ZrMoNi11 (Imm2)

The starting structure is that of YMoFe11 (Imm2), with Fe replaced by Ni, and Y replaced by Zr.

VASP relaxed the atoms and the lattice in PBE, with PBE PAW potentials (Ni_pv, Zr_sv, Mo_pv), a 520 eV cutoff, Gaussian smearing of 0.1 eV and 6×6×6 k-points along the computed cell's own vectors. The spins are collinear and spin–orbit coupling is left out, so no moment has an orbital part. An atom's moment is the part within a sphere round it, so the atoms' moments needn't add up to the cell's.

Computing times, on virtual CPUs of a shared Intel Xeon server
Method | k-points | Work | Runs | Total CPU time
PBE (VASP) | 6×6×6 | 1 cell of 13 atoms, relaxed | 5 | 19 h
A total includes any relaxation, mostly from another method's geometry, and further runs for band edges, spin states, other properties or references, whose cells and meshes can differ.

The PBE formation energy is against the pure elements, each relaxed by the same method, and has no fitted corrections. In a test on known compounds, such values lay typically 0.05 eV per atom from measured enthalpies, and over 0.18 in one case of ten. It doesn't show whether the crystal is stable against other compounds.

The crystal is orthorhombic (Imm2). Its 13-atom cell in POSCAR format:
ZrMoNi11
1.0
-2.3209 4.0791 4.1134
2.3209 -4.0791 4.1134
2.3209 4.0791 -4.1134
Ni Zr Mo
11 1 1
Direct
0.5024 0.5024 0.5018
0.5024 0.0006 0
0.0006 0.5024 0
0.0006 0.0006 0.4982
0.2252 0.7252 0.5
0.7736 0.2736 0.5
0.7959 0.5003 0.2956
0.2048 0.5003 0.7044
0.3528 0.3528 0
0.3503 0.0005 0.3497
0.6508 0.0005 0.6503
0.0083 0.0083 0
0.6324 0.6324 0

Spin moments in μB, in the same order of atoms:
PBE: 0.00 0.00 0.00 0.00 0.00 0.00 0.00 0.00 0.00 0.00 0.00 0.00 0.00

Property | Method and value
Net spin moment of the 13-atom cell | PBE gives 0.01 μB
Formation energy | PBE gives −0.130 eV/atom
Volume | PBE gives 11.98 Å³ per atom

In PBE the state given has no atom with a moment of 0.1 μB or more, and no gap or one of under 0.1 eV. Its spins started with sizes of 1.5 μB on Ni. The crystal was first relaxed from a start with parallel spins, and two other patterns of signs were then tried at that geometry. Both ended with much the same moments as the first. An order that wasn't tried may lie lower. The relaxation kept the symmetry of the atoms and their starting spins. Any distortions of under 0.02 Å were then averaged out.